Relaxed structures: LiCu3MnS4

One point defect at a time was put into LiCu3MnS4: Li vacancy; Li-on-Mn antisite; Cu-on-Mn antisite. The perfect cell has 36 atoms. Its lattice was held, and the atoms relaxed.

LiCu3MnS4 (P-43m), spin-polarized, relaxed in PBEsol (VASP):
{"group": "P-43m", "cell": {"a": 5.363}, "sites": [["Cu", "3c", 0, 0.5, 0.5], ["Li", "1a", 0, 0, 0], ["Mn", "1b", 0.5, 0.5, 0.5], ["S", "4e", 0.2613, 0.2613, 0.7387]]}

A neutral Li vacancy in LiCu3MnS4 (P-43m), 36-atom cell, spin-polarized, relaxed in PBEsol (VASP):
{"group": "I-43m", "cell": {"a": 10.726}, "sites": [["Cu", "24g", 0.0003, 0.2488, 0.7512], ["Li", "6b", 0, 0, 0.5], ["Mn", "8c", 0.249, 0.249, 0.751], ["S", "8c", 0.1314, 0.1314, 0.8686], ["S", "24g", 0.1308, 0.3684, 0.6316]]}

A neutral Li-on-Mn antisite in LiCu3MnS4 (P-43m), 36-atom cell, spin-polarized, relaxed in PBEsol (VASP):
{"group": "I-43m", "cell": {"a": 10.726}, "sites": [["Cu", "12d", 0, 0.25, 0.5], ["Cu", "12e", 0, 0, 0.2436], ["Li", "2a", 0, 0, 0], ["Li", "8c", 0.2492, 0.2492, 0.7508], ["Mn", "6b", 0, 0, 0.5], ["S", "8c", 0.1261, 0.1261, 0.1261], ["S", "24g", 0.116, 0.116, 0.6188]]}

A neutral Cu-on-Mn antisite in LiCu3MnS4 (P-43m), 36-atom cell, spin-polarized, relaxed in PBEsol (VASP):
{"group": "I-43m", "cell": {"a": 10.726}, "sites": [["Cu", "2a", 0, 0, 0], ["Cu", "12d", 0, 0.25, 0.5], ["Cu", "12e", 0, 0, 0.2438], ["Li", "8c", 0.2475, 0.2475, 0.7525], ["Mn", "6b", 0, 0, 0.5], ["S", "8c", 0.1263, 0.1263, 0.1263], ["S", "24g", 0.1166, 0.1166, 0.6192]]}
